Relaxed structures: Ba2Au6ZnGa

Films of Ba2Au6ZnGa were cut with (10-10) or (11-20) faces. Each has the bulk's composition, and bare surfaces. Indices refer to the conventional cell of the ordered crystal (R-3m). The in-plane lattice was held at the bulk's, and all atoms relaxed.

The (10-10) surface of Ba2Au6ZnGa (R-3m), 7.9 Å film, relaxed in r2SCAN:
40
Lattice="6.8739 0 0 0 17.8539 0 0 0 20.5574" pbc="T T F"
Au 1.995 9.728 6.805
Au 4.879 9.728 6.805
Au 0 16.876 6.876
Ga 3.437 3.072 7.219
Ba 3.437 6.812 7.488
Zn 3.437 11.725 7.547
Ba 3.437 16.863 7.47
Au 0 8.162 7.786
Au 2.073 13.744 8.352
Au 4.801 13.744 8.352
Au 1.515 4.1 8.554
Au 5.359 4.1 8.554
Ga 0 15.135 8.742
Ba 0 11.155 9.092
Ba 0 1.174 9.285
Zn 0 6.043 9.317
Au 3.437 1.767 9.408
Au 3.437 9.906 9.402
Au 1.5 7.924 10.239
Au 5.374 7.924 10.239
Au 1.937 15.881 10.319
Au 4.937 15.881 10.319
Au 0 4.184 11.149
Au 0 13.899 11.155
Zn 3.437 17.762 11.241
Ba 3.437 4.777 11.273
Ba 3.437 12.65 11.465
Ga 3.437 8.67 11.815
Au 1.922 1.851 12.004
Au 4.952 1.851 12.004
Au 1.364 10.061 12.205
Au 5.51 10.061 12.205
Au 3.437 15.643 12.772
Zn 0 12.08 13.01
Ba 0 6.942 13.087
Ba 0 16.993 13.07
Ga 0 2.879 13.338
Au 3.437 6.93 13.682
Au 1.442 14.077 13.752
Au 5.432 14.077 13.752

The (10-10) surface of Ba2Au6ZnGa (R-3m), 7.9 Å film, relaxed in PBEsol:
40
Lattice="6.8448 0 0 0 17.4701 0 0 0 20.5574" pbc="T T F"
Au 2.018 9.484 6.864
Au 4.827 9.484 6.864
Au 0 16.571 6.87
Ga 3.422 2.954 7.172
Ba 3.422 6.621 7.511
Ba 3.422 16.492 7.543
Zn 3.422 11.503 7.59
Au 0 7.974 7.782
Au 2.068 13.474 8.47
Au 4.777 13.474 8.47
Au 1.517 3.912 8.584
Au 5.328 3.912 8.584
Ga 0 14.879 8.744
Ba 0 10.917 9.08
Ba 0 1.083 9.325
Zn 0 5.854 9.276
Au 3.422 1.796 9.448
Au 3.422 9.681 9.434
Au 1.499 7.719 10.184
Au 5.346 7.719 10.184
Au 1.923 15.575 10.374
Au 4.921 15.575 10.374
Au 0 4.028 11.11
Au 0 13.612 11.123
Ba 3.422 4.74 11.232
Zn 3.422 17.439 11.281
Ba 3.422 12.377 11.478
Ga 3.422 8.415 11.813
Au 1.905 1.911 11.974
Au 4.939 1.911 11.974
Au 1.354 9.82 12.087
Au 5.491 9.82 12.087
Au 3.422 15.32 12.775
Ba 0 6.801 13.014
Zn 0 11.79 12.968
Ba 0 16.672 13.047
Ga 0 2.869 13.385
Au 3.422 6.723 13.688
Au 1.405 13.81 13.693
Au 5.44 13.81 13.693

The (11-20) surface of Ba2Au6ZnGa (R-3m), 10.3 Å film, relaxed in r2SCAN:
30
Lattice="9.9203 -0.0804 0 -0.337 7.1452 0 0 0 22.6658" pbc="T T F"
Au 5.277 1.27 6.559
Au 4.307 5.795 6.559
Zn 4.792 3.532 7.667
Ga -0.168 3.573 7.82
Au 7.304 2.959 7.901
Au 2.279 4.106 7.901
Ba 2.392 0.532 8.03
Ba 7.192 6.533 8.03
Au 5.308 1.714 9.492
Au 4.276 5.351 9.492
Au 9.373 1.791 9.664
Au 0.21 5.274 9.664
Zn 0 0 11.333
Ga 4.96 -0.04 11.333
Au 7.414 0.556 11.333
Ba 2.469 3.053 11.333
Ba 7.115 4.012 11.333
Au 2.169 6.509 11.333
Au 9.373 1.791 13.002
Au 0.21 5.274 13.002
Au 5.308 1.714 13.174
Au 4.276 5.351 13.174
Ba 2.392 0.532 14.636
Ba 7.192 6.533 14.636
Au 7.304 2.959 14.765
Ga -0.168 3.573 14.845
Au 2.279 4.106 14.765
Zn 4.792 3.532 14.999
Au 5.277 1.27 16.107
Au 4.307 5.795 16.107

The (11-20) surface of Ba2Au6ZnGa (R-3m), 10.3 Å film, relaxed in PBEsol:
30
Lattice="9.8174 0.0026 0 -0.2746 7.0323 0 0 0 22.6658" pbc="T T F"
Au 5.292 1.287 6.552
Au 4.25 5.748 6.552
Zn 4.771 3.517 7.639
Ga -0.137 3.516 7.873
Au 7.233 2.883 7.975
Au 2.31 4.152 7.975
Ba 2.576 0.605 8.164
Ba 6.967 6.43 8.164
Au 9.265 1.651 9.507
Au 0.278 5.384 9.507
Au 5.174 2.135 9.847
Au 4.369 4.9 9.847
Zn 0 0 11.333
Ga 4.909 0.001 11.333
Au 7.314 0.677 11.333
Ba 2.058 2.999 11.333
Ba 7.485 4.036 11.333
Au 2.229 6.358 11.333
Au 5.174 2.135 12.819
Au 4.369 4.9 12.819
Au 9.265 1.651 13.159
Au 0.278 5.384 13.159
Ba 2.576 0.605 14.502
Ba 6.967 6.43 14.502
Au 7.233 2.883 14.69
Au 2.31 4.152 14.69
Ga -0.137 3.516 14.792
Zn 4.771 3.517 15.027
Au 5.292 1.287 16.113
Au 4.25 5.748 16.113
